Crystal record: Zr2Fe2Cu (C2/c)

Zr2Fe2Cu was modelled from Zr2Co2Cu (C2/c) by replacing Co by Fe.

How was it computed?
The DFT code relaxed the cell in r2SCAN, with the DFT code's soft PAW datasets, plane waves to 500 eV, Gaussian smearing of 0.1 eV. A copy was also relaxed with the hybrid HSE06, PBEsol and the machine-learned potential PET-OMat-S.

Computing times, on virtual CPUs of a shared AMD EPYC server
Method | k-points | One run
r2SCAN | 8×8×5 | 2.1 min on 1 CPU
PBEsol | 8×8×5 | 83 s on 1 CPU
r2SCAN+rVV10 | 8×8×5 | 3.6 min on 2 CPUs
HSE06 | 8×8×5 | 79 s on 8 CPUs
HISS | 8×8×5 | 1.8 min on 8 CPUs
PET-OMat-S | n/a | under 1 s on 1 CPU
One run is the wall time to compute the 10-atom cell from scratch, at fixed geometry with those k-points, plus any analysis of its bands, orbitals and charges, which differs between methods.

The properties listed below are for a state with no moment on Fe. HSE06 tends to make a metal's bands too wide and its moments too large, so a GGA is often nearer to measurement. The density of states is a broadened average over interpolated bands, and can be 20% or more from the value at the Fermi level itself.

Where are the atoms?
Monoclinic, C2/c (No. 15), with a = 8.831 Å, b = 4.938 Å, c = 7.372 Å, β = 106.5°
Fe 8f (0.146, 0.651, 0.003)
Cu 4e (0, 0.669, 1/4)
Zr 8f (0.145, 0.159, 0.146)

What is known of its stability?
At 0 K, PBEsol finds no imaginary vibration at the zone centre. In r2SCAN it is unstable against its elements.

What does the calculation predict?
Property | r2SCAN | HSE06 | PBEsol | PET-OMat-S
Formation energy (eV/atom) | 0.138 | 0.491 | −0.127 | −0.111
Volume per atom (Å³) | 15.41 | 15.40 | 15.03 | 15.66
Bulk modulus (GPa) | n/a | n/a | n/a | 135
Density of states at E_F (states/eV per atom) | 0.95 | 0.51 | 1.08 | n/a
Highest phonon at Γ (cm⁻¹) | n/a | n/a | 306 | 267

It has no band gap in r2SCAN, and the states at the Fermi level are mainly Fe d and Zr d. It has none in HSE06 or HISS either.